Relaxed structures: LaAlGeO5

One point defect at a time was put into LaAlGeO5: O vacancy (next to 2 Al); La vacancy. The perfect cell has 32 atoms. Its lattice was held, and the atoms relaxed.

LaAlGeO5 (C2/c), relaxed in N12 (VASP):
{"group": "C2/c", "cell": {"a": 6.641, "b": 8.836, "c": 6.875, "beta": 111.21}, "sites": [["Al", "4a", 0, 0, 0], ["Ge", "4e", 0, 0.3134, 0.25], ["La", "4e", 0, 0.3253, 0.75], ["O", "4e", 0, 0.0652, 0.75], ["O", "8f", 0.1044, 0.1994, 0.1017], ["O", "8f", 0.1881, 0.4324, 0.4285]]}

LaAlGeO5 (C2/c), relaxed in r2SCAN+rVV10 (our DFT code):
{"group": "C2/c", "cell": {"a": 6.643, "b": 8.897, "c": 6.864, "beta": 110.61}, "sites": [["Al", "4a", 0, 0, 0], ["Ge", "4e", 0, 0.3129, 0.25], ["La", "4e", 0, 0.3278, 0.75], ["O", "4e", 0, 0.0651, 0.75], ["O", "8f", 0.1061, 0.1989, 0.102], ["O", "8f", 0.1863, 0.4299, 0.433]]}

A neutral O vacancy (next to 2 Al) in LaAlGeO5 (C2/c), 32-atom cell, relaxed in HSE06 (our DFT code):
31
Lattice="-6.6833 0 -0.0118 0.8533 -4.4478 6.4423 0.8533 4.4478 6.4423" pbc="T T T"
O -0.607 -0.572 1.595
O -3.156 -0.607 2.755
Al -1.24 0.004 3.211
O -6.009 0.591 3.669
O -0.792 -1.776 3.878
O -4.134 2.644 3.87
Ge -1.866 -2.782 4.827
La -5.208 -1.535 4.821
O -1.866 0.578 4.827
Ge -5.208 1.645 4.821
La -1.866 2.902 4.827
O -2.941 -1.776 5.777
O 0.402 2.644 5.785
O -1.054 -3.832 5.972
O -4.407 0.591 5.974
Al -2.492 0.004 6.444
O -0.576 -0.607 6.899
O -3.898 3.84 6.868
O -5.376 -2.655 7.051
O -2.048 1.776 7.102
La -3.104 -2.897 8.04
Ge 0.238 -1.658 8.046
O -3.126 -0.572 8.06
La 0.225 1.551 8.057
Ge -3.117 2.79 8.051
O -0.831 -2.672 8.995
O -4.187 1.793 9.034
O 1.019 -0.608 9.229
Al -3.75 -0.005 9.691
O -1.825 0.616 10.125
Al -4.959 -0.005 12.837

A neutral O vacancy (next to 2 Al) in LaAlGeO5 (C2/c), 32-atom cell, relaxed in PBEsol (our DFT code):
31
Lattice="-6.6523 0 -0.0178 0.8551 -4.4492 6.4341 0.8551 4.4492 6.4341" pbc="T T T"
O -0.599 -0.586 1.593
O -3.152 -0.596 2.776
Al -1.239 0.003 3.202
O -5.964 0.582 3.628
O -0.774 -1.774 3.867
O -4.098 2.648 3.857
Ge -1.853 -2.791 4.819
La -5.179 -1.515 4.81
O -1.853 0.592 4.819
Ge -5.179 1.64 4.81
La -1.853 2.91 4.819
O -2.933 -1.774 5.771
O 0.392 2.648 5.781
O -1.039 -3.843 5.981
O -4.395 0.582 5.992
Al -2.467 0.003 6.436
O -3.868 3.853 6.807
O -0.555 -0.596 6.862
O -5.333 -2.662 7.013
O -2.019 1.774 7.089
La -3.086 -2.904 8.026
Ge 0.253 -1.65 8.039
O -3.108 -0.586 8.045
La 0.234 1.546 8.046
Ge -3.104 2.799 8.033
O -0.833 -2.675 8.983
O -4.171 1.787 9.041
O 1.016 -0.597 9.265
Al -3.724 -0.008 9.675
O -1.812 0.606 10.091
Al -4.925 -0.008 12.813

A neutral O vacancy (next to 2 Al) in LaAlGeO5 (C2/c), 32-atom cell, relaxed in r2SCAN (our DFT code):
31
Lattice="-6.6765 0 -0.0261 0.8662 -4.4552 6.4462 0.8662 4.4552 6.4462" pbc="T T T"
O -0.602 -0.573 1.593
O -3.152 -0.619 2.762
Al -1.236 0.002 3.207
O -5.989 0.606 3.641
O -0.783 -1.77 3.875
O -4.12 2.663 3.866
Ge -1.854 -2.783 4.825
La -5.192 -1.531 4.812
O -1.854 0.578 4.825
Ge -5.192 1.652 4.812
La -1.854 2.912 4.825
O -2.925 -1.77 5.775
O 0.412 2.663 5.783
O -1.035 -3.829 5.977
O -4.396 0.606 5.983
Al -2.472 0.002 6.443
O -3.876 3.836 6.844
O -0.556 -0.619 6.887
O -5.354 -2.672 7.037
O -2.026 1.768 7.102
La -3.089 -2.908 8.04
Ge -3.098 2.79 8.045
Ge 0.257 -1.665 8.05
O -3.106 -0.573 8.056
La 0.247 1.547 8.056
O -0.816 -2.687 8.994
O -4.164 1.783 9.033
O 1.034 -0.619 9.252
Al -3.723 -0.003 9.687
O -1.807 0.627 10.119
Al -4.929 -0.003 12.829

A neutral O vacancy (next to 2 Al) in LaAlGeO5 (C2/c), 32-atom cell, relaxed in N12 (VASP):
31
Lattice="-6.6407 0 0.0019 0.8347 -4.4181 6.409 0.8347 4.4181 6.409" pbc="T T T"
O -0.608 -0.575 1.602
O -3.136 -0.595 2.744
Al -1.245 0.003 3.202
O -5.991 0.592 3.669
O -0.801 -1.758 3.859
O -4.118 2.644 3.853
Ge -1.864 -2.768 4.807
La -5.185 -1.516 4.808
O -1.864 0.577 4.807
Ge -5.185 1.649 4.808
La -1.864 2.873 4.807
O -2.927 -1.758 5.756
O 0.389 2.644 5.762
O -1.034 -3.817 5.936
O -4.378 0.592 5.947
Al -2.484 0.003 6.413
Al -5.8 4.406 6.403
O -3.91 3.82 6.828
O -0.593 -0.595 6.871
O -5.358 -2.655 7.013
O -2.052 1.757 7.071
La -3.097 -2.874 8
Ge 0.23 -1.647 8.009
O -3.12 -0.575 8.013
La 0.203 1.544 8.024
Ge -3.124 2.771 8.015
O -0.841 -2.661 8.953
O -4.176 1.763 9.013
O 1.016 -0.598 9.196
Al -3.734 -0.013 9.623
O -1.859 0.601 10.088

A neutral O vacancy (next to 2 Al) in LaAlGeO5 (C2/c), 32-atom cell, relaxed in r2SCAN+rVV10 (our DFT code):
31
Lattice="-6.6428 0 -0.0357 0.8712 -4.4487 6.4299 0.8712 4.4487 6.4299" pbc="T T T"
O -0.596 -0.574 1.585
O -1.674 1.764 2.539
O -3.139 -0.622 2.764
Al -1.224 0.002 3.195
O -5.944 0.608 3.607
O -0.768 -1.764 3.861
O -4.089 2.66 3.851
Ge -1.838 -2.776 4.809
La -5.159 -1.526 4.791
O -1.838 0.58 4.809
Ge -5.159 1.647 4.791
La -1.838 2.916 4.809
O -2.907 -1.764 5.757
O 0.414 2.66 5.767
O -1.025 -3.817 5.97
O -4.374 0.608 5.976
Al -2.451 0.002 6.423
O -3.84 3.826 6.807
O -0.536 -0.622 6.854
O -5.31 -2.671 7.008
O -2.001 1.764 7.079
La -3.063 -2.909 8.016
Ge 0.268 -1.664 8.028
O -3.079 -0.574 8.034
La 0.259 1.54 8.032
Ge -3.072 2.785 8.02
O -4.136 1.777 9.004
O 1.036 -0.623 9.241
Al -3.694 -0.003 9.661
O -1.779 0.632 10.078
Al -4.881 -0.003 12.781

A neutral La vacancy in LaAlGeO5 (C2/c), 32-atom cell, spin-polarized, relaxed in HSE06 (our DFT code):
31
Lattice="-6.6833 0 -0.0118 0.8533 -4.4478 6.4423 0.8533 4.4478 6.4423" pbc="T T T"
O -0.718 -0.514 1.616
O -2.943 -0.507 2.477
Al -1.123 0.009 3.338
O -6.036 0.732 3.555
O -0.864 -1.807 3.767
O -4.142 2.678 3.891
Ge -1.866 -2.733 4.827
O -1.866 0.564 4.827
Ge -5.208 1.586 4.821
La -1.866 2.877 4.827
O 0.409 2.678 5.764
O -1.059 -3.896 5.917
O -2.868 -1.807 5.887
O -4.379 0.732 6.088
Al -2.61 0.009 6.316
Al 0.706 -4.381 6.427
O -5.456 -2.735 7.019
O -2.057 1.827 7.068
O -0.79 -0.507 7.177
O -4.166 3.811 7.159
Ge 0.23 -1.693 7.981
O -3.014 -0.514 8.038
La 0.346 1.479 8.042
La -3.225 -2.969 8.054
Ge -3.109 2.755 8.115
O -5.397 -0.637 8.927
O -0.823 -2.621 9.028
O -4.106 1.713 9.066
Al -3.585 0.067 9.67
O -1.82 0.552 10.18
O -4.355 0.339 11.264

A neutral La vacancy in LaAlGeO5 (C2/c), 32-atom cell, spin-polarized, relaxed in PBEsol (our DFT code):
31
Lattice="-6.6523 0 -0.0178 0.8551 -4.4492 6.4341 0.8551 4.4492 6.4341" pbc="T T T"
O -0.698 -0.534 1.602
O -2.926 -0.509 2.521
Al -1.095 0.006 3.305
O -5.98 0.73 3.505
O -0.814 -1.799 3.78
O -4.092 2.662 3.882
Ge -1.853 -2.726 4.819
O -1.853 0.572 4.819
Ge -5.179 1.575 4.81
La -1.853 2.897 4.819
O 0.386 2.662 5.756
O -2.893 -1.799 5.858
O -1.085 -3.892 5.953
O -4.379 0.73 6.115
Al -2.612 0.006 6.333
Al 0.714 -4.389 6.419
O -5.397 -2.723 6.979
O -0.78 -0.509 7.116
O -2.031 1.823 7.058
O -4.115 3.819 7.117
La -3.182 -2.938 8.024
Ge 0.239 -1.697 7.958
O -3.008 -0.534 8.036
La 0.33 1.511 8.048
Ge -3.09 2.753 8.113
O -5.389 -0.63 8.937
O -0.821 -2.626 9.014
O -4.107 1.727 9.075
Al -3.565 0.06 9.653
O -1.767 0.557 10.119
O -4.324 0.306 11.244

A neutral La vacancy in LaAlGeO5 (C2/c), 32-atom cell, spin-polarized, relaxed in r2SCAN (our DFT code):
31
Lattice="-6.6765 0 -0.0261 0.8662 -4.4552 6.4462 0.8662 4.4552 6.4462" pbc="T T T"
O -0.704 -0.52 1.616
O -2.926 -0.535 2.5
Al -1.091 0.008 3.333
O -6.008 0.737 3.534
O -0.82 -1.798 3.795
O -4.123 2.688 3.885
Ge -1.854 -2.726 4.825
O -1.854 0.567 4.825
Ge -5.192 1.593 4.812
La -1.854 2.89 4.825
O 0.414 2.688 5.765
O -1.068 -3.883 5.947
O -2.888 -1.798 5.855
O -4.376 0.737 6.09
Al -2.617 0.008 6.317
Al 0.714 -4.389 6.434
O -5.424 -2.738 6.998
O -0.782 -0.535 7.149
O -2.04 1.817 7.07
O -4.124 3.81 7.132
La -3.18 -2.962 8.031
Ge 0.251 -1.704 7.98
O -3.004 -0.52 8.034
La 0.338 1.493 8.065
Ge -3.092 2.751 8.116
O -5.395 -0.645 8.938
O -0.802 -2.638 9.026
O -4.094 1.717 9.072
Al -3.555 0.067 9.662
O -1.773 0.573 10.149
O -4.326 0.33 11.258

A neutral La vacancy in LaAlGeO5 (C2/c), 32-atom cell, spin-polarized, relaxed in N12 (VASP):
31
Lattice="-6.6407 0 0.0019 0.8347 -4.4181 6.409 0.8347 4.4181 6.409" pbc="T T T"
O -0.706 -0.508 1.597
O -2.941 -0.484 2.502
Al -1.129 0.009 3.298
O -6.021 0.728 3.545
O -0.882 -1.789 3.74
O -4.118 2.647 3.88
Ge -1.864 -2.718 4.807
O -1.864 0.555 4.807
Ge -5.185 1.563 4.808
La -1.864 2.848 4.807
O 0.39 2.647 5.734
O -1.059 -3.88 5.882
O -2.847 -1.789 5.875
O -4.348 0.728 6.072
Al -2.6 0.009 6.317
Al 0.689 -4.361 6.387
O -5.438 -2.715 6.978
O -0.787 -0.484 7.113
O -2.049 1.82 7.051
O -4.157 3.782 7.139
Ge 0.206 -1.682 7.926
La -3.236 -2.911 8.016
O -3.022 -0.508 8.018
La 0.342 1.507 8.008
Ge -3.1 2.736 8.098
O -5.377 -0.636 8.887
O -0.845 -2.598 8.973
O -4.096 1.703 9.047
Al -3.583 0.057 9.637
O -1.835 0.538 10.141
O -4.35 0.297 11.217

A neutral La vacancy in LaAlGeO5 (C2/c), 32-atom cell, spin-polarized, relaxed in r2SCAN+rVV10 (our DFT code):
31
Lattice="-6.6428 0 -0.0357 0.8712 -4.4487 6.4299 0.8712 4.4487 6.4299" pbc="T T T"
O -0.699 -0.525 1.613
O -2.901 -0.549 2.501
Al -1.069 0.007 3.326
O -5.957 0.734 3.503
O -0.784 -1.79 3.8
O -4.091 2.688 3.868
Ge -1.838 -2.715 4.809
O -1.838 0.572 4.809
Ge -5.159 1.592 4.791
La -1.838 2.898 4.809
O 0.416 2.688 5.75
O -2.892 -1.79 5.818
O -1.07 -3.866 5.952
O -4.361 0.734 6.079
Al -2.607 0.007 6.292
Al 0.723 -4.383 6.422
O -5.375 -2.733 6.969
O -2.02 1.809 7.045
O -0.774 -0.549 7.117
O -4.082 3.805 7.089
La -3.133 -2.963 7.997
Ge 0.266 -1.704 7.959
O -2.976 -0.525 8.005
La 0.328 1.486 8.051
Ge -3.07 2.744 8.089
O -5.365 -0.644 8.923
O -0.784 -2.64 9.003
O -4.072 1.715 9.044
Al -3.527 0.066 9.626
O -1.734 0.583 10.096
O -4.288 0.337 11.221
